Relaxed structures: ScCuSnSe2Te

Films of ScCuSnSe2Te were cut with (010) or (110) faces. Each has the bulk's composition, and bare surfaces. Indices refer to the conventional cell of the ordered crystal (Cmcm). The in-plane lattice was held at the bulk's, and all atoms relaxed.

The (010) surface of ScCuSnSe2Te (Cmcm), 13.4 Å film, relaxed in r2SCAN:
24
Lattice="10.7027 0 0 0 3.9755 0 0 0 25.3421" pbc="T T F"
Sn 2.676 1.988 6.718
Se 0.6 0 7.477
Se 4.752 0 7.477
Te 8.027 1.988 8.031
Cu 2.676 0 8.779
Sc 5.452 1.988 9.299
Sc 10.602 1.988 9.299
Cu 8.027 0 9.714
Te 2.676 1.988 10.466
Se 5.995 0 11.097
Se 10.059 0 11.097
Sn 8.027 1.988 12.099
Sn 2.676 0 13.243
Se 0.644 1.988 14.245
Se 4.708 1.988 14.245
Te 8.027 0 14.876
Cu 2.676 1.988 15.628
Sc 0.101 0 16.043
Sc 5.251 0 16.043
Cu 8.027 1.988 16.563
Te 2.676 0 17.311
Se 5.951 1.988 17.865
Se 10.103 1.988 17.865
Sn 8.027 0 18.624

The (010) surface of ScCuSnSe2Te (Cmcm), 13.4 Å film, relaxed in PBEsol:
24
Lattice="10.4683 0 0 0 3.9167 0 0 0 25.3421" pbc="T T F"
Sn 2.617 1.958 6.757
Se 0.554 0 7.517
Se 4.68 0 7.517
Te 7.851 1.958 8.06
Cu 2.617 0 8.83
Sc 5.311 1.958 9.345
Sc 10.391 1.958 9.345
Cu 7.851 0 9.762
Te 2.617 1.958 10.528
Se 5.825 0 11.146
Se 9.877 0 11.146
Sn 7.851 1.958 12.111
Sn 2.617 0 13.231
Se 0.591 1.958 14.196
Se 4.643 1.958 14.196
Te 7.851 0 14.814
Cu 2.617 1.958 15.58
Sc 0.077 0 15.998
Sc 5.157 0 15.998
Cu 7.851 1.958 16.512
Te 2.617 0 17.282
Se 5.788 1.958 17.825
Se 9.914 1.958 17.825
Sn 7.851 0 18.585

The (110) surface of ScCuSnSe2Te (Cmcm), 11.3 Å film, relaxed in r2SCAN:
36
Lattice="10.7027 0 0 0 7.0665 0 0 0 24.0103" pbc="T T F"
Cu 8.027 6.834 6.581
Se 5.952 5.804 6.789
Se 10.102 5.804 6.789
Te 8.027 2.116 7.575
Sn 2.676 4.05 7.728
Sc 5.509 0.758 8.347
Sc 10.546 0.758 8.347
Te 2.676 6.985 8.306
Sn 8.027 4.953 8.489
Se 0.627 3.189 9.441
Se 4.724 3.189 9.441
Cu 8.027 1.132 9.975
Cu 2.676 2.101 10.091
Se 6.053 6.982 10.756
Se 10.001 6.982 10.756
Sn 2.676 5.4 11.401
Te 8.027 3.322 11.566
Sc 0 2.218 12.005
Sc 5.351 2.218 12.005
Te 2.676 1.114 12.445
Sn 8.027 6.102 12.609
Se 0.702 4.521 13.255
Se 4.649 4.521 13.255
Cu 8.027 2.335 13.92
Cu 2.676 3.304 14.036
Se 5.979 1.247 14.57
Se 10.075 1.247 14.57
Sn 2.676 6.55 15.521
Sc 0.157 3.678 15.664
Sc 5.194 3.678 15.664
Te 8.027 4.518 15.704
Sn 8.027 0.386 16.282
Te 2.676 2.32 16.435
Se 0.6 5.699 17.221
Se 4.751 5.699 17.221
Cu 2.676 4.669 17.429

The (110) surface of ScCuSnSe2Te (Cmcm), 11.3 Å film, relaxed in PBEsol:
36
Lattice="10.4683 0 0 0 6.9868 0 0 0 24.0103" pbc="T T F"
Cu 7.851 6.848 6.762
Se 5.803 5.77 6.921
Se 9.899 5.77 6.921
Te 7.851 2.204 7.687
Sn 2.617 4.083 7.728
Te 2.617 0.009 8.37
Sc 5.404 0.83 8.415
Sc 10.298 0.83 8.415
Sn 7.851 5.011 8.716
Se 0.584 3.286 9.493
Se 4.65 3.286 9.493
Cu 7.851 1.178 10.079
Cu 2.617 2.161 10.117
Se 5.898 6.881 10.771
Se 9.804 6.881 10.771
Sn 2.617 5.187 11.235
Te 7.851 3.336 11.614
Sc 0 2.193 12.005
Sc 5.234 2.193 12.005
Te 2.617 1.05 12.396
Sn 7.851 6.186 12.775
Se 0.664 4.492 13.24
Se 4.57 4.492 13.24
Cu 7.851 2.225 13.893
Cu 2.617 3.208 13.931
Se 5.819 1.1 14.517
Se 9.884 1.1 14.517
Sn 2.617 6.361 15.294
Sc 0.17 3.556 15.595
Sc 5.064 3.556 15.595
Te 7.851 4.377 15.641
Sn 7.851 0.303 16.283
Te 2.617 2.182 16.323
Se 0.569 5.603 17.09
Se 4.665 5.603 17.09
Cu 2.617 4.525 17.248
